Computed properties of Hf2ZrNbS8 (Pm)

The starting structure is that of HfS2 (P-3m1), with 1/4 of the Hf replaced by Nb and 1/4 of the Hf replaced by Zr in one ordered arrangement.

How was it computed?
Structure relaxed by r2SCAN+D3(BJ) in our DFT code. Also run on that structure: the hybrid HSE06+D3(BJ) (our DFT code). Relaxed separately: rVV10 (our DFT code).

Computing times, on virtual CPUs of a shared AMD EPYC server
Method | k-points | One run
r2SCAN+D3(BJ) (our DFT code) | 6×9×3 | 3.2 min on 1 CPU
r2SCAN+D3(BJ) (VASP) | 6×9×3 | not given
rVV10 (our DFT code) | 6×9×3 | 91 s on 1 CPU
r2SCAN+rVV10+SOC (our DFT code) | 6×9×3 | 3.3 min on 8 CPUs
HSE06+D3(BJ) (our DFT code) | 6×9×3 | 6.5 min on 8 CPUs
HISS+SOC (our DFT code) | 6×9×3 | 15 min on 16 CPUs
One run is the wall time to compute the 12-atom cell from scratch, at fixed geometry with those k-points, plus any analysis of its bands, orbitals and charges, which differs between methods.

The formation energy's elemental references include the S8 molecule. HSE06+D3(BJ) tends to make a metal's bands too wide and its moments too large, so a GGA is often nearer to measurement. The density of states is a broadened average over interpolated bands, and can be 20% or more from the value at the Fermi level itself.

Where are the atoms?
The crystal is monoclinic (Pm). Its primitive cell in POSCAR format:
Hf2ZrNbS8
1.0
5.8552 0 -0.0048
0 3.5654 0
-0.0098 0 12.4028
S Zr Nb Hf
8 1 1 2
Direct
0.2475 0.5 0.9199
0.7525 0 0.8351
0.25 0 0.6665
0.7506 0.5 0.5826
0.2554 0.5 0.4089
0.7496 0 0.3273
0.2469 0 0.1711
0.748 0.5 0.0883
0.0006 0 0.4961
0.9988 0.5 0.2506
0.9993 0 0.0035
0.0009 0.5 0.7502

What does the calculation predict?
Property | Method and value
Formation energy (eV/atom) | r2SCAN+D3(BJ) gives −1.697, rVV10 gives −1.534
Volume per atom (Å³) | r2SCAN+D3(BJ) gives 21.58, rVV10 gives 22.01
Bulk modulus (GPa) | rVV10 gives 41
Density of states within 0.4 eV of E_F (states/eV per atom) | r2SCAN+D3(BJ) gives 0.30, HSE06+D3(BJ) gives 0.22, rVV10 gives 0.33
Shear modulus (GPa) | rVV10 gives 27

It has no band gap in r2SCAN+D3(BJ), and the states at the Fermi level are mainly Nb d and S p. It has none in HSE06+D3(BJ) or HISS+SOC either.